RuInS4 (P21/c)

This crystal was built from RuInO4 (P21/c) by replacing O by S.

We optimised the atoms and lattice with plane-wave r2SCAN in VASP, keeping the symmetry. We then ran LDA (VASP) on the result. For comparison we relaxed it with PBEsol (Quantum ESPRESSO) and the machine-learned potential MACE-MPA-0.

Computing times, on virtual CPUs of a shared Intel Xeon server
Method | k-points | One run
r2SCAN (VASP) | 5×5×5 | not given
r2SCAN (GPAW) | 5×5×5 | 7.4 min on 8 CPUs
PBEsol (Quantum ESPRESSO) | 5×5×5 | not given
LDA (VASP) | 5×5×5 | not given
HSE06 (VASP) | 3×3×3 | not given
MACE-MPA-0 | n/a | under 1 s on 1 CPU
PBEsol+DMFT (w2dynamics) | 6×6×6 | not given
One run is the wall time to compute the 12-atom cell from scratch, at fixed geometry with those k-points, plus any analysis of its bands, orbitals and charges, which differs between methods. DMFT's k-points and times are for primitive cells, which can have fewer atoms, and one run covers its bands and all the iterations of its loop.

The formation energy's elemental references include the S8 molecule. The density of states is a broadened average over interpolated bands, and can be 20% or more from the value at the Fermi level itself.

Formation energy (eV/atom): r2SCAN gives −0.420, PBEsol gives −0.384, MACE-MPA-0 gives −0.270
Volume per atom (Å³): r2SCAN gives 18.60, PBEsol gives 18.08, MACE-MPA-0 gives 18.50
Bulk modulus (GPa): MACE-MPA-0 gives 99
Density of states within 0.4 eV of E_F (states/eV per atom): r2SCAN gives 0.43, PBEsol gives 0.56, LDA gives 0.48

It has no band gap in r2SCAN, and the states at the Fermi level are mainly S p and Ru d. Dynamical mean-field theory (PBEsol+DMFT in w2dynamics; U = 4.8 eV and J = 0.62 eV on Ru d; a static U of 3 eV on S p) describes the paramagnet at 600 K. Such results depend on U and J, and some true Mott insulators stay metals. The paramagnet is a Fermi liquid. It has a mass enhancement of 1.1 and no large unscreened d moment.

At 0 K, MACE-MPA-0 finds no imaginary vibration at the zone centre.

The crystal is monoclinic (P21/c). Its primitive cell in POSCAR format:
RuInS4
1.0
-5.9558 0 0.2
0 -6.126 0
1.7288 0 6.0606
S Ru In
8 2 2
Direct
0.1116 0.0938 0.4239
0.8884 0.9062 0.5761
0.8884 0.5938 0.0761
0.1116 0.4062 0.9239
0.4156 0.649 0.6403
0.5844 0.351 0.3597
0.5844 0.149 0.8597
0.4156 0.851 0.1403
0.5 0 0.5
0.5 0.5 0
0 0 0
0 0.5 0.5